Relaxed structures: Ta2RuPt

One point defect at a time was put into Ta2RuPt: Ta vacancy; Pt-on-Ta antisite. The perfect cell has 32 atoms. Its lattice was held, and the atoms relaxed.

Ta2RuPt (I4/mmm), relaxed in r2SCAN:
{"group": "I4/mmm", "cell": {"a": 4.068, "c": 7.699}, "sites": [["Pt", "2b", 0, 0, 0.5], ["Ru", "2a", 0, 0, 0], ["Ta", "4d", 0, 0.5, 0.25]]}

A neutral Ta vacancy in Ta2RuPt (I4/mmm), 32-atom cell, relaxed in r2SCAN:
{"group": "I-4m2", "cell": {"a": 8.135, "c": 15.397}, "sites": [["Pt", "8i", 0, 0.2473, 0.1278], ["Pt", "8i", 0, 0.2494, 0.619], ["Ru", "8i", 0, 0.2481, 0.3863], ["Ru", "8i", 0, 0.2491, 0.874], ["Ta", "2b", 0, 0, 0.5], ["Ta", "2c", 0, 0.5, 0.25], ["Ta", "2d", 0, 0.5, 0.75], ["Ta", "4e", 0, 0, 0.2545], ["Ta", "4f", 0, 0.5, 0.5], ["Ta", "8g", 0.2266, 0.2266, 0], ["Ta", "8h", 0.2467, 0.2533, 0.75]]}

A neutral Ta vacancy in Ta2RuPt (I4/mmm), 32-atom cell, relaxed in PBEsol:
{"group": "I-4m2", "cell": {"a": 8.08, "c": 15.365}, "sites": [["Pt", "8i", 0, 0.2503, 0.3697], ["Pt", "8i", 0, 0.2527, 0.8778], ["Ru", "8i", 0, 0.2513, 0.6239], ["Ru", "8i", 0, 0.2521, 0.1345], ["Ta", "2a", 0, 0, 0], ["Ta", "2b", 0, 0, 0.5], ["Ta", "2c", 0, 0.5, 0.25], ["Ta", "4e", 0, 0, 0.2497], ["Ta", "4f", 0, 0.5, 0.0041], ["Ta", "8g", 0.2468, 0.2468, 0.5], ["Ta", "8h", 0.2275, 0.2725, 0.75]]}

A neutral Pt-on-Ta antisite in Ta2RuPt (I4/mmm), 32-atom cell, relaxed in r2SCAN:
{"group": "I-4m2", "cell": {"a": 8.135, "c": 15.397}, "sites": [["Pt", "2a", 0, 0, 0], ["Pt", "8i", 0, 0.2484, 0.1271], ["Pt", "8i", 0, 0.2508, 0.6209], ["Ru", "8i", 0, 0.2466, 0.3839], ["Ru", "8i", 0, 0.247, 0.8744], ["Ta", "2b", 0, 0, 0.5], ["Ta", "2c", 0, 0.5, 0.25], ["Ta", "2d", 0, 0.5, 0.75], ["Ta", "4e", 0, 0, 0.2566], ["Ta", "4f", 0, 0.5, 0.5003], ["Ta", "8g", 0.2371, 0.2371, 0], ["Ta", "8h", 0.2462, 0.2538, 0.75]]}

A neutral Pt-on-Ta antisite in Ta2RuPt (I4/mmm), 32-atom cell, relaxed in PBEsol:
{"group": "I-4m2", "cell": {"a": 8.08, "c": 15.365}, "sites": [["Pt", "2a", 0, 0, 0], ["Pt", "8i", 0, 0.2481, 0.1269], ["Pt", "8i", 0, 0.2511, 0.6216], ["Ru", "8i", 0, 0.2471, 0.8744], ["Ru", "8i", 0, 0.2472, 0.3819], ["Ta", "2b", 0, 0, 0.5], ["Ta", "2c", 0, 0.5, 0.25], ["Ta", "2d", 0, 0.5, 0.75], ["Ta", "4e", 0, 0, 0.2561], ["Ta", "4f", 0, 0.5, 0.0002], ["Ta", "8g", 0.2383, 0.2383, 0], ["Ta", "8h", 0.2465, 0.2535, 0.75]]}
